Relaxed structures: Ga3AlAs4

In Ga3AlAs4, one Ga atom in 12 (site 1 of 3) was replaced by Si or Fe. All runs used one cell of 32 atoms, in which the atoms and the lattice relaxed.

Ga3AlAs4 (Pm), relaxed in PBEsol (GPAW):
{"group": "Pm", "cell": {"a": 6.606, "b": 4.011, "c": 6.945, "beta": 90.02}, "sites": [["Al", "1b", 0.9994, 0.5, 0.3328], ["As", "1a", 0.3741, 0, 0.8335], ["As", "1a", 0.8746, 0, 0.1673], ["As", "1b", 0.373, 0.5, 0.3333], ["As", "1b", 0.8744, 0.5, 0.6659], ["Ga", "1a", 0.5006, 0, 0.1669], ["Ga", "1a", 0.9997, 0, 0.8336], ["Ga", "1b", 0.5002, 0.5, 0.6668]]}

Si substituting for Ga (site 1 of 3) in Ga3AlAs4 (Pm), 1 in 12, relaxed in PBEsol (GPAW):
32
Lattice="-6.5962 0 6.9406 6.6008 0 6.9449 6.5985 8.031 0.0021" pbc="T T T"
Ga -0.02 0 1.168
As 2.484 4.004 1.157
Ga 3.305 1.988 2.301
Ga 3.272 6.006 2.332
As 5.748 6.025 2.34
Al 0.013 2.026 4.642
As 2.469 2.017 4.616
As 2.469 6.026 4.648
Al 6.611 6.005 4.644
As 9.068 6.014 4.618
Ga -3.292 0 5.803
As -0.794 0 5.841
Ga 3.264 0 5.768
As -0.822 4.04 5.756
Ga 3.309 4.011 5.783
As 5.777 3.991 5.758
As -4.147 0 8.099
Si 0.008 0 8.105
As 2.413 0 8.109
Ga 0.015 4.039 8.077
As 2.486 4.027 8.099
Ga 6.613 3.992 8.079
As -0.791 1.967 9.222
Ga 3.308 6.043 9.244
As 5.807 6.064 9.224
Ga 3.274 2.025 9.275
As 5.75 2.006 9.282
Al 0.014 1.973 11.574
As 2.472 2.005 11.591
Al 6.612 6.058 11.576
As -0.857 0 12.738
Ga 3.311 4.02 12.726

Fe substituting for Ga (site 1 of 3) in Ga3AlAs4 (Pm), 1 in 12, spin-polarized, relaxed in PBEsol (GPAW):
32
Lattice="-6.5997 0 6.9321 6.6003 0 6.9326 6.6 8.0091 0.0003" pbc="T T T"
Ga 0.014 0 1.148
As 2.47 4.007 1.157
Ga 3.318 2.006 2.316
Ga 3.301 6.02 2.304
As 5.77 6.013 2.317
Al -0.01 1.986 4.635
As 2.461 1.996 4.626
As 2.46 6.006 4.618
Al 6.59 6.023 4.635
As 9.061 6.013 4.626
Ga -3.287 0 5.767
As -0.816 0 5.834
Ga 3.307 0 5.795
As -0.828 4.002 5.772
Ga 3.302 4.003 5.775
As 5.772 4.007 5.773
As -4.12 0 8.086
Fe 0.002 0 8.086
As 2.389 0 8.088
Ga -0.005 3.999 8.095
As 2.47 4.003 8.09
Ga 6.595 4.01 8.095
As -0.809 1.952 9.214
Ga 3.302 1.989 9.236
As 5.771 1.996 9.249
Ga 3.318 6.003 9.248
As 5.791 6.057 9.214
Al -0.011 2.005 11.542
As 2.46 2.004 11.55
Al 6.589 6.004 11.542
As -0.826 0 12.701
Ga 3.303 4.006 12.707
